Tetragonal LaRh2AsP from first principles

This crystal was modelled from LaRu2AsP (I4mm) by replacing Ru by Rh.

Method
r2SCAN: meta-GGA DFT (our DFT code), gave the structure
PBEsol: plane-wave DFT (our DFT code), relaxed for itself

Computing times, on virtual CPUs of a shared AMD EPYC server
Method | k-points | One run
r2SCAN (our DFT code) | 9×9×9 | 48 s on 1 CPU
PBEsol (our DFT code) | 9×9×9 | 31 s on 1 CPU
MS1 (VASP) | 9×9×9 | not given
SCAN (GPAW) | 9×9×9 | not given
HSE06 (our DFT code) | 7×7×7 | 52 s on 4 CPUs
HSE12s+SOC (our DFT code) | 7×7×7 | 3 min on 12 CPUs
PBEsol+DMFT (w2dynamics) | 12×12×12 | not given
One run is the wall time to compute the 5-atom cell from scratch, at fixed geometry with those k-points, plus any analysis of its bands, orbitals and charges, which differs between methods. DMFT's k-points and times are for primitive cells, which can have fewer atoms, and one run covers its bands and all the iterations of its loop.

The formation energy's elemental references include orthorhombic P. The plasma energy is the unscreened one, from the bands' slopes on the Fermi surface, which was sampled on a fine grid of its own, and not on the k-mesh. It is not the plasmon's energy, which is shifted by transitions between bands. Among metals that have been measured, Drude fits to optical data mostly come within 10% of such values for simple and noble metals. They are up to about 40% lower for transition metals and their compounds, and lower still for strongly correlated ones. The mean over directions is a root mean square. The resistivity is only the part that phonons cause in a perfect, ordered crystal, by the Boltzmann equation with harmonic phonons and no thermal expansion. In tests, half of 74 compounds measured 1.1 to 2 times r2SCAN's value, or 1.2 to 2.1 times PBEsol's, in part from their defects. A quarter measured more, carbides often several times as much, and a few about a third less than was computed. With a mean free path under about 3 nm a real metal's resistivity begins to saturate. That is left out, and may be why PBEsol puts titanium's and vanadium's about 25% high. The mean over directions is the inverse of the mean conductivity, and is near a polycrystal's value.

Structure
{"space_group": "I4mm (No. 107)", "abc_angstrom": [3.976, 3.976, 11.659], "angles": [90, 90, 90], "sites": [["P", "2a", 0, 0, 0.3626], ["As", "2a", 0, 0, 0.6283], ["Rh", "4b", 0, 0.5, 0.2607], ["La", "2a", 0, 0, 0.9993]]}

Properties
Property | r2SCAN | PBEsol
Formation energy (eV/atom) | −1.101 | −1.045
Volume per atom (Å³) | 18.43 | 17.66
Resistivity from phonons at 300 K (mean over directions), in μΩ cm | n/a | 76.2
Drude plasma energy (mean over directions), in eV | 3.95 | 4.18

It has no band gap in r2SCAN. It has none in HSE06 or HSE12s+SOC either. Dynamical mean-field theory (PBEsol+DMFT in w2dynamics; U = 4.5 eV and J = 0.67 eV on Rh d; a static U of 2 eV on As p and 2 eV on P p; no 4f states) describes the paramagnet at 600 K. Such results depend on U and J, and some true Mott insulators stay metals. The paramagnet is a Fermi liquid. It has a mass enhancement of 1.1 and no large unscreened d moment.

Stability
At 0 K, PBEsol finds no imaginary vibration in a supercell of 320 atoms.